Crystal record: CrRh5 (P4/mmm)

The starting structure is a calculated one from the Alexandria database (agm003197089).

How was it computed?
Structure relaxed by r2SCAN in the program VASP. Relaxed separately: PBEsol (VASP) and the machine-learned potential PET-OMat-S.

Computing times, on virtual CPUs of a shared Intel Xeon server
Method | k-points | One run
r2SCAN (VASP) | 13×13×3 | not given
r2SCAN (GPAW) | 13×13×3 | 2.4 min on 8 CPUs
PBEsol (VASP) | 13×13×3 | not given
r2SCAN+rVV10 (VASP) | 13×13×3 | not given
MS-B86bl (VASP) | 13×13×3 | not given
PET-OMat-S | n/a | under 1 s on 1 CPU
One run is the wall time to compute the 6-atom cell from scratch, at fixed geometry with those k-points, plus any analysis of its bands, orbitals and charges, which differs between methods.

The properties listed below are for a state with no moment on Cr. The density of states is a broadened average over interpolated bands, and can be 20% or more from the value at the Fermi level itself. The k-mesh alone can make changes of about 3% in the density of states, so its trend here is hardly resolved.

Where are the atoms?
The crystal is tetragonal (P4/mmm). Its primitive cell in extended XYZ format, in Å:
6
Lattice="2.669 0 0 0 0 -2.669 0 11.2706 0" pbc="T T T"
Cr 0 0 0
Rh 1.334 5.635 -1.334
Rh 0 3.742 0
Rh 0 7.529 0
Rh 1.334 1.737 -1.334
Rh 1.334 9.534 -1.334

What is known of its stability?
At 0 K, PET-OMat-S finds no imaginary vibration at the zone centre.

What does the calculation predict?
Property | r2SCAN | PBEsol | PET-OMat-S
Formation energy (eV/atom) | 0.012 | −0.043 | −0.039
Volume per atom (Å³) | 13.38 | 13.14 | 13.66
Bulk modulus (GPa) | n/a | n/a | 238
Density of states at E_F (states/eV per atom) | 1.09 | 1.13 | n/a

It has no band gap in r2SCAN, and the states at the Fermi level are mainly Rh d.